Er2Cr15Ga2C3 (R-3m)

The starting structure is that of Sm2Fe15Ga2C3 (R-3m), with Sm replaced by Er, and Fe replaced by Cr.

VASP relaxed the atoms and the lattice in PBE, with PBE PAW potentials (C, Cr_pv, Ga_d, Er_3), a 520 eV cutoff, Gaussian smearing of 0.1 eV and 4×4×4 k-points along the computed cell's own vectors. The spins are collinear and spin–orbit coupling is left out, so no moment has an orbital part. An atom's moment is the part within a sphere round it, so the atoms' moments needn't add up to the cell's.

Computing times, on virtual CPUs of a shared Intel Xeon server
Method | k-points | Work | Runs | Total CPU time
PBE (VASP) | 4×4×4 | 1 cell of 22 atoms, relaxed | 3 | 1.8 h
A total includes any relaxation, mostly from another method's geometry, and further runs for band edges, spin states, other properties or references, whose cells and meshes can differ.

The 4f electrons of Er are frozen in the core, as in Er³⁺, so no computed moment includes theirs. By Hund's rules the free ion has 9 μB, from spin and orbit together, and a crystal's field can lower that. The PBE formation energy is against the pure elements, each relaxed by the same method, and has no fitted corrections. In a test on known compounds, such values lay typically 0.05 eV per atom from measured enthalpies, and over 0.18 in one case of ten. It doesn't show whether the crystal is stable against other compounds.

The crystal is trigonal, R-3m (No. 166, hexagonal axes), with a = 8.683 Å, c = 12.689 Å. These and the sites are of the conventional cell, and the computed one has 22 atoms.

Element | Site | Position | Spin moment in PBE, without the 4f electrons of Er (μB)
C | 9e | 0, 1/2, 0 | 0.00
Cr | 9d | 0, 1/2, 1/2 | 0.00
Cr | 18f | 0, 0.2806, 0 | 0.00
Cr | 18h | 0.5017, 0.0035, 0.1526 | 0.00
Ga | 6c | 0, 0, 0.1064 | 0.00
Er | 6c | 0, 0, 0.3477 | 0.00

Property | Method and value
Net spin moment of the 22-atom cell, without the 4f electrons of Er | PBE gives 0.00 μB
Formation energy | PBE gives −0.072 eV/atom
Volume | PBE gives 12.55 Å³ per atom

In PBE the state given has no atom with a moment of 0.1 μB or more, and no gap or one of under 0.1 eV. Its spins started with sizes of 3 μB on Cr. The crystal was relaxed from a start with parallel spins. No antiparallel start was tried, and one might keep its moments. The relaxation kept the symmetry of the atoms and their starting spins. Any distortions of under 0.02 Å were then averaged out.